Orthorhombic Ca5Mn17Sn8 from first principles

The starting structure is that of Ca5Ni17Ge8 (Amm2), with Ni replaced by Mn, and Ge replaced by Sn.

Method
VASP relaxed the atoms and the lattice in PBE, with PBE PAW potentials (Ca_pv, Mn_pv, Sn_d), a 520 eV cutoff, Gaussian smearing of 0.1 eV and 6×3×3 k-points along the computed cell's own vectors. The spins are collinear and spin–orbit coupling is left out, so no moment has an orbital part. An atom's moment is the part within a sphere round it, so the atoms' moments needn't add up to the cell's. In a test, such moments on V to Ni lay typically 0.2 to 0.4 μB from measured ordered moments.

Computing times, on virtual CPUs of a shared Intel Xeon server
Method | k-points | Work | Runs | Total CPU time
PBE (VASP) | 6×3×3 | 1 cell of 30 atoms, relaxed | 5 | 54 h
A total includes any relaxation, mostly from another method's geometry, and further runs for band edges, spin states, other properties or references, whose cells and meshes can differ.

The PBE formation energy is against the pure elements, each relaxed by the same method, and has no fitted corrections. In a test on known compounds, such values lay typically 0.05 eV per atom from measured enthalpies, and over 0.18 in one case of ten.

Results
Property | Method and value
Net spin moment of the 30-atom cell | PBE gives 23.49 μB
Formation energy | PBE gives 0.058 eV/atom
Volume | PBE gives 19.51 Å³ per atom

In PBE the state given has antiparallel spins that don't cancel, and no gap or one of under 0.1 eV. Its spins started with sizes of 4 μB on Mn. The crystal was relaxed from a start with parallel spins. No other order was tried, so the true one is left open. The relaxation kept the symmetry of the atoms and their starting spins. Any distortions of under 0.02 Å were then averaged out.

As the formation energy is positive, the crystal is unstable against its elements in this method.

Structure
The crystal is orthorhombic (Amm2). Its 30-atom cell in fractional coordinates:
a, b, c = 4.311, 14.728, 14.728 Å; α, β, γ = 141.24°, 90°, 90°
Ca 0 0.1962 0.389
Ca 0 0.389 0.1962
Ca 0.5 0.8424 0.1959
Ca 0.5 0.1959 0.8424
Ca 0.5 0.802 0.802
Mn 0 0.5649 0.8999
Mn 0 0.8999 0.5649
Mn 0 0.2986 0.7316
Mn 0 0.7316 0.2986
Mn 0 0.5421 0.7252
Mn 0 0.7252 0.5421
Mn 0.5 0.0149 0.1156
Mn 0.5 0.1156 0.0149
Mn 0.5 0.6602 0.8807
Mn 0.5 0.8807 0.6602
Mn 0.5 0.4848 0.9155
Mn 0.5 0.9155 0.4848
Mn 0.5 0.1644 0.6167
Mn 0.5 0.6167 0.1644
Mn 0.5 0.4843 0.5897
Mn 0.5 0.5897 0.4843
Mn 0 0.087 0.087
Sn 0 0.8465 0.0193
Sn 0 0.0193 0.8465
Sn 0 0.4501 0.0061
Sn 0 0.0061 0.4501
Sn 0.5 0.3671 0.654
Sn 0.5 0.654 0.3671
Sn 0 0.5459 0.5459
Sn 0.5 0.2935 0.2935

Spin moments in μB, in the same order of atoms:
PBE: −0.02 −0.02 0.01 0.01 −0.08 −2.93 −2.93 2.96 2.96 2.09 2.09 2.97 2.97 2.99 2.99 2.90 2.90 −2.95 −2.95 2.43 2.43 2.49 −0.10 −0.10 −0.04 −0.04 −0.06 −0.06 −0.12 −0.14